Relaxed structures: Cd2SbPS6

One point defect at a time was put into a sheet of Cd2SbPS6: S vacancy (3-fold site); Cd vacancy; Sb-on-Cd antisite. The perfect cell has 30 atoms. Its lattice was held, and the atoms relaxed.

A sheet of Cd2SbPS6, relaxed in PBEsol (VASP):
30
Lattice="9.4744 5.4701 0 -9.4744 5.4701 0 0 0 16.5199" pbc="T T F"
S -0.987 1.71 6.512
S -4.145 3.76 6.512
S 2.171 3.76 6.512
S -7.5 5.47 6.512
S -1.184 5.47 6.512
S 5.133 5.47 6.512
S -4.145 7.18 6.512
S 2.171 7.18 6.512
S -0.987 9.23 6.512
P 0 0 7.025
P -3.158 5.47 7.025
P 3.158 5.47 7.025
Cd -3.158 1.823 8.208
Cd 3.158 1.823 8.208
Cd -6.316 3.647 8.208
Cd 0 3.647 8.208
Cd 6.316 3.647 8.208
Cd 0 7.293 8.208
Sb 0 0 9.525
Sb -3.158 5.47 9.525
Sb 3.158 5.47 9.525
S 1.145 1.983 10.012
S -2.013 3.487 10.012
S 4.303 3.487 10.012
S -5.448 5.47 10.012
S 0.868 5.47 10.012
S 7.185 5.47 10.012
S -2.013 7.453 10.012
S 4.303 7.453 10.012
S 1.145 8.957 10.012

A neutral S vacancy (3-fold site) in a sheet of Cd2SbPS6, 30-atom cell, relaxed in PBEsol (VASP):
29
Lattice="9.4744 5.4701 0 -9.4744 5.4701 0 0 0 16.5199" pbc="T T F"
S 2.181 3.778 6.375
S -1.182 5.607 6.444
S -4.028 7.25 6.444
S -4.131 3.784 6.499
S 5.146 5.465 6.5
S 2.16 7.189 6.5
S -0.973 1.724 6.636
S -7.495 5.489 6.636
S -0.928 9.332 6.632
P -3.15 5.484 6.994
P 3.162 5.477 6.952
P 0.033 0.057 7.324
Cd -0.068 3.782 7.927
Cd -6.165 7.302 7.927
Cd 6.302 7.212 8.277
Cd -0.03 7.36 8.29
Cd -3.086 9.124 8.29
Cd 3.095 9.063 8.277
Sb 3.105 5.378 9.448
Sb -3.164 5.461 9.506
Sb 0.123 0.212 9.872
S 4.14 3.317 9.894
S -2.007 3.462 9.943
S 0.803 5.244 9.894
S -5.473 5.462 9.943
S 7.213 5.405 10.02
S 4.239 7.343 10.023
S 1.074 8.949 10.02
S -2.036 7.414 10.091

A neutral Cd vacancy in a sheet of Cd2SbPS6, 30-atom cell, relaxed in PBEsol (VASP):
29
Lattice="9.4744 5.4701 0 -9.4744 5.4701 0 0 0 16.5199" pbc="T T F"
S 2.18 3.851 6.428
S -7.583 5.433 6.428
S -4.071 7.127 6.428
S -1 1.69 6.538
S -4.122 3.759 6.538
S -1.113 5.378 6.55
S 5.122 5.491 6.538
S 2.215 7.287 6.55
S -1.102 9.215 6.55
P -3.104 5.474 7.01
P 3.127 5.515 7.01
P -0.023 10.891 7.01
Cd 0 7.293 8.145
Cd -3.158 1.823 8.232
Cd 0.209 3.535 8.194
Cd -6.324 3.883 8.194
Cd -3.359 8.992 8.194
Sb -3.156 5.442 9.517
Sb 3.181 5.486 9.517
Sb 9.449 5.482 9.517
S -1.925 3.465 9.994
S 7.121 5.404 9.994
S 0.868 5.481 9.99
S -2.004 7.448 9.99
S 4.278 7.541 9.994
S 1.136 8.952 9.99
S 1.118 1.955 10.121
S 4.292 3.524 10.121
S -5.411 5.461 10.121

A neutral Sb-on-Cd antisite in a sheet of Cd2SbPS6, 30-atom cell, spin-polarized, relaxed in PBEsol (VASP):
30
Lattice="9.4744 5.4701 0 -9.4744 5.4701 0 0 0 16.5199" pbc="T T F"
S -0.967 1.691 6.517
S -4.14 3.787 6.517
S 2.115 3.848 6.502
S -7.548 5.378 6.502
S -1.163 5.424 6.487
S 5.107 5.462 6.517
S -4.042 7.184 6.502
S 2.201 7.221 6.487
S -1.038 9.236 6.487
P -3.118 5.461 7.074
P 3.146 5.509 7.074
P -0.028 10.91 7.074
Cd -3.158 1.823 8.136
Cd 0 7.293 8.106
Cd -0.047 3.669 8.195
Cd 6.359 3.677 8.195
Cd 3.162 9.064 8.195
Sb 3.158 1.823 8.317
Sb -3.098 5.492 9.606
Sb 3.109 5.511 9.606
Sb -0.011 10.877 9.606
S 1.15 2.033 9.996
S -2.026 3.423 9.996
S 4.344 3.458 9.996
S -5.494 5.449 9.996
S 0.777 5.497 9.978
S 7.136 5.513 9.996
S -1.944 7.518 9.978
S 4.364 7.474 9.996
S 1.167 8.864 9.978
